SrCaSnPbTe4 (P2/m)

This crystal was derived from SrCaSn2Te4 (P2/m) by replacing 50% of the Sn by Pb in an ordered pattern.

VASP relaxed the cell in HSE06, with PBE PAW potentials (Ca_sv, Sr_sv, Sn_d, Te_GW, Pb_d), a 450 eV cutoff, Gaussian smearing of 0.02 eV, 25% exact exchange screened at 0.2 1/Å, and energies, forces and stresses corrected to twice the k-points along each axis by r2SCAN's change. A copy was also relaxed with r2SCAN (VASP) and the machine-learned potential PET-MAD-S 1.6.

Computing times, on virtual CPUs of a shared Intel Xeon server
Method | k-points | One run
HSE06 (VASP) | 2×4×2 | not given
r2SCAN (VASP) | 3×5×3 | not given
GLLB-SC (GPAW) | 3×5×3 | 1.7 min on 2 CPUs
MVS (VASP) | 3×5×3 | not given
Hartree-Fock (VASP) | 2×3×2 | not given
PET-MAD-S 1.6 | n/a | under 1 s on 1 CPU
One run is the wall time to compute the 8-atom cell from scratch, at fixed geometry with those k-points, plus any analysis of its bands, orbitals and charges, which differs between methods. Semilocal runs correct the energies, forces and stresses of HSE06 (VASP) for a coarse k-mesh, and a single run's time leaves them out.

Spin-orbit coupling is left out of the properties listed below, though the crystal holds Pb and Te. The HSE06 k-mesh is coarse, which can put its gap about 0.05 eV off.

data_SrCaSnPbTe4
_symmetry_space_group_name_H-M 'P2/m'
_symmetry_Int_Tables_number 10
_cell_length_a 7.961
_cell_length_b 4.593
_cell_length_c 8.002
_cell_angle_alpha 90
_cell_angle_beta 109.31
_cell_angle_gamma 90
loop_
_atom_site_label
_atom_site_fract_x
_atom_site_fract_y
_atom_site_fract_z
Ca1 0.5 0.5 0
Sr1 0 0 0
Pb1 0 0.5 0.5
Sn1 0.5 0 0.5
Te1 0.7407 0 0.2497
Te2 0.2612 0.5 0.2555

Property | HSE06 | r2SCAN | PET-MAD-S 1.6
Band gap (eV) | 1.74 | 1.56 | n/a
Formation energy (eV/atom) | −1.094 | −1.145 | −1.156
Volume per atom (Å³) | 34.52 | 34.75 | 34.46
Bulk modulus (GPa) | n/a | n/a | 38
Harmonic-mean electron mass (m_e) | 0.209 | 0.221 | n/a

In HSE06 the gap is direct; the valence edge is mainly Te p and Sn s; the conduction edge is mainly Te s, Pb p and Sn p. Hartree-Fock typically makes a semiconductor's gap 5.9 eV too wide. Hartree-Fock in the program VASP disagrees on the band gap, giving 6.40 eV.

At 0 K, PBEsol in the program VASP finds no imaginary vibration at the zone centre.